Relaxed structures: Pb3S2Te

In Pb3S2Te, one Te atom in 4 was replaced by Br, Sb or I. All runs used one cell of 24 atoms, in which the atoms and the lattice relaxed.

Br substituting for Te in Pb3S2Te (P-1), 1 in 4, relaxed in r2SCAN:
24
Lattice="-2.5392 4.389 7.1076 2.5206 4.3528 -7.0923 -8.7869 -2.1791 -7.0818" pbc="T T T"
Pb -5.167 2.195 -12.425
S -7.44 2.194 -10.623
Pb -6.446 0.03 -8.89
Pb -6.434 4.32 -8.904
Pb -2.431 2.187 -8.571
S -5.198 2.19 -7.158
S -8.779 0.005 -7.079
S -1.085 4.35 -7.043
Pb -3.888 4.389 -5.607
Pb -7.62 2.175 -5.377
Br -2.509 2.179 -3.572
Te -2.563 6.557 -3.571
Te -6.241 0.009 -3.507
S -10.052 2.197 -3.542
Te -6.237 4.377 -3.5
Pb -1.223 4.405 -1.591
Pb -5.016 2.194 -1.464
S -7.493 2.204 -0.021
S -0.112 6.55 -0.023
S -3.595 4.39 0.082
Pb -6.415 4.361 1.48
Pb -2.401 2.227 1.788
Pb -2.386 6.535 1.755
Pb -3.72 4.353 5.483

Br substituting for Te in Pb3S2Te (P-1), 1 in 4, relaxed in PBEsol:
24
Lattice="-2.5023 4.3337 7.0178 2.4776 4.2916 -7.001 -8.6426 -2.1449 -6.9906" pbc="T T T"
Pb -5.056 2.163 -12.292
S -7.371 2.163 -10.481
Pb -6.327 0.02 -8.768
Pb -6.318 4.292 -8.774
Pb -2.408 2.146 -8.447
S -5.112 2.159 -7.062
S -8.634 0.005 -6.985
S -1.071 4.298 -6.924
Pb -3.806 4.325 -5.549
Pb -7.507 2.15 -5.307
Te -6.127 0.012 -3.459
S -9.896 2.176 -3.472
Br -2.493 2.156 -3.533
Te -2.541 6.469 -3.525
Te -6.13 4.321 -3.445
Pb -1.174 4.339 -1.605
Pb -4.93 2.173 -1.436
S -7.448 2.18 -0.027
S -0.095 6.468 -0.023
S -3.563 4.327 0.087
Pb -6.283 4.321 1.454
Pb -2.351 6.473 1.742
Pb -2.363 2.178 1.766
Pb -3.648 4.307 5.391

Sb substituting for Te in Pb3S2Te (P-1), 1 in 4, relaxed in r2SCAN:
24
Lattice="-2.5204 4.328 7.0294 2.5073 4.3495 -7.0473 -8.8579 -2.1415 -7.0561" pbc="T T T"
Pb -6.455 4.346 -8.765
Pb -2.471 2.196 -8.559
S -5.278 2.202 -7.125
S -1.148 4.383 -7.01
Pb -3.773 4.268 -5.487
Pb -7.666 2.205 -5.422
Pb -7.634 6.518 -5.439
Sb -2.582 2.176 -3.579
Te -2.609 6.527 -3.583
Te -6.321 0.043 -3.502
Te -6.315 4.376 -3.516
S 1.148 4.387 -3.537
Pb -1.176 0.046 -1.721
Pb -8.94 4.276 -1.725
Pb -1.157 4.305 -1.745
Pb -4.865 2.185 -1.534
S -7.874 2.199 -0.104
S -0.035 2.191 -0.016
S -3.708 4.394 0.035
S -0.019 6.507 -0.019
Pb -6.297 4.382 1.542
Pb -2.354 2.112 1.78
Pb -2.417 6.465 1.788
S -1.311 4.354 3.498

Sb substituting for Te in Pb3S2Te (P-1), 1 in 4, relaxed in PBEsol:
24
Lattice="-2.4756 4.2736 6.9515 2.4696 4.2845 -6.9604 -8.7105 -2.1262 -6.9743" pbc="T T T"
Pb -6.33 -0.024 -8.675
Pb -6.364 4.3 -8.677
Pb -2.457 2.162 -8.437
S -5.161 2.141 -7.047
S -1.088 4.294 -6.907
Pb -3.733 4.225 -5.46
Pb -7.54 6.42 -5.356
Pb -7.574 2.169 -5.343
Te -6.185 0.023 -3.451
Sb -2.553 2.133 -3.537
Te -6.174 4.296 -3.459
S 1.198 4.291 -3.491
Te -2.553 6.42 -3.531
Pb -1.181 0.044 -1.703
Pb -1.175 4.236 -1.712
Pb -4.838 2.16 -1.49
S -7.683 2.141 -0.098
S -0.007 2.148 0.001
S -0.009 6.416 -0.002
S -3.583 4.298 0.055
Pb -6.222 4.313 1.495
Pb -2.332 2.128 1.747
Pb -2.391 6.428 1.765
S -1.245 4.273 3.462

I substituting for Te in Pb3S2Te (P-1), 1 in 4, relaxed in r2SCAN:
24
Lattice="-2.5724 4.432 7.1315 2.5297 4.3499 -7.0969 -8.8376 -2.1804 -7.0945" pbc="T T T"
Pb -5.22 2.222 -12.426
S -7.489 2.208 -10.654
Pb -6.49 4.35 -8.954
Pb -6.533 0.009 -8.941
Pb -2.436 2.168 -8.571
S -8.81 0.007 -7.074
S -5.186 2.191 -7.138
S -1.036 4.336 -7.034
Pb -4.018 4.433 -5.644
Pb -7.677 2.169 -5.36
I -2.545 2.201 -3.573
Te -2.573 6.586 -3.554
Te -6.249 0.021 -3.485
S -10.064 2.213 -3.534
Te -6.28 4.405 -3.471
Pb -1.22 4.488 -1.543
Pb -5.159 2.231 -1.418
S -7.675 2.242 -0.042
S -0.034 6.592 0.032
S -3.589 4.433 0.085
Pb -6.545 4.374 1.445
Pb -2.36 6.585 1.725
Pb -2.456 2.227 1.763
Pb -3.757 4.345 5.552

I substituting for Te in Pb3S2Te (P-1), 1 in 4, relaxed in PBEsol:
24
Lattice="-2.5287 4.3734 7.0442 2.4831 4.2914 -7.0106 -8.6716 -2.1471 -7.0047" pbc="T T T"
Pb -5.082 2.184 -12.287
S -7.411 2.17 -10.51
Pb -6.378 0.02 -8.812
Pb -6.346 4.299 -8.813
Pb -2.393 2.14 -8.453
S -5.124 2.167 -7.063
S -8.669 0.014 -7.001
S -8.691 4.356 -6.976
S -1.071 4.302 -6.938
Pb -3.887 4.383 -5.591
Pb -7.516 2.152 -5.299
S -9.936 2.204 -3.473
I -2.52 2.169 -3.534
Te -2.557 6.498 -3.52
Te -6.128 0.022 -3.444
Te -6.168 4.349 -3.433
Pb -1.157 4.411 -1.549
Pb -5.025 2.196 -1.38
S -7.588 2.208 -0.046
S -3.574 4.359 0.093
Pb -6.375 4.312 1.423
Pb -2.312 6.507 1.729
Pb -2.393 2.197 1.759
Pb -3.645 4.3 5.455
